Crystal record: Ag3TlTiS4 (P-43m)

The starting structure is a calculated one from the Open Quantum Materials Database.

How was it computed?
HSE06: hybrid DFT (VASP), gave the structure
r2SCAN: meta-GGA DFT (VASP), relaxed for itself
PET-OMAD-S: machine-learned potential, relaxed for itself

Computing times, on virtual CPUs of a shared Intel Xeon server
Method | k-points | One run
HSE06 (VASP) | 2×2×2 | not given
r2SCAN (VASP) | 4×4×4 | not given
r2SCAN (GPAW) | 4×4×4 | 6.6 min on 4 CPUs
RS-DDH (VASP) | 2×2×2 | not given
HSE06+BSE (VASP) | 4×4×4 | not given
PET-OMAD-S | n/a | under 1 s on 1 CPU
One run is the wall time to compute the 9-atom cell from scratch, at fixed geometry with those k-points, plus any analysis of its bands, orbitals and charges, which differs between methods. One run of RS-DDH (VASP) leaves out the run for its permittivity. Semilocal runs correct the energies, forces and stresses of HSE06 (VASP) for a coarse k-mesh, and a single run's time leaves them out. The time of a method with +BSE in its name includes its semilocal bands and screening, but not the run whose gap it borrows.

Spin-orbit coupling is left out of the properties listed below, though the crystal holds Tl. The formation energy's elemental references include the S8 molecule. The HSE06 k-mesh is coarse, which can put its gap about 0.1 eV off.

Where are the atoms?
{"space_group": "P-43m (No. 215)", "abc_angstrom": [6.195, 6.195, 6.195], "angles": [90, 90, 90], "sites": [["S", "4e", 0.2873, 0.2873, 0.2873], ["Ti", "1b", 0.5, 0.5, 0.5], ["Ag", "3c", 0, 0.5, 0.5], ["Tl", "1a", 0, 0, 0]]}

Tl has 4 S at 3.08 Å.

What does the calculation predict?
Property | HSE06 | r2SCAN | PET-OMAD-S
Band gap (eV) | 2.48 | 1.70 | n/a
Formation energy (eV/atom) | −0.679 | −0.672 | −0.549
Volume per atom (Å³) | 26.42 | 25.89 | 24.75
Bulk modulus (GPa) | 34 | 38 | 42
Harmonic-mean electron mass (m_e) | n/a | 1.275 | n/a

In HSE06 the gap is indirect; the valence edge is mainly S p and Ag d; the conduction edge is mainly Ti d. Local-orbital BLYP in the program SIESTA disagrees on the volume per atom, giving 29.33 Å³. Excitons were added by the Bethe-Salpeter equation (HSE06+BSE, in VASP), on r2SCAN bands moved rigidly to the gap of HSE06. In tests, such excitons' binding energies lay 10 to 90% above those of published calculations. The ions are held still. In a polar crystal their screening weakens the real binding, at times severalfold if it is well under 1 eV. HSE06's gap is often 1 to 3 eV too narrow in a wide-gap crystal, and about 1 eV in a thin film, which puts the excitons too low by as much, and an index up to 15% too high. In HSE06+BSE, the lowest direct exciton's binding energy is 0.59 eV and the lowest bright exciton's energy is 2.54 eV. The binding energy counts from the smallest direct gap, and that exciton is dark or weak.

What is known of its stability?
At 0 K, PBEsol in the program VASP finds no imaginary vibration at the zone centre, though PET-OMAD-S finds a vibration that is very soft or unstable.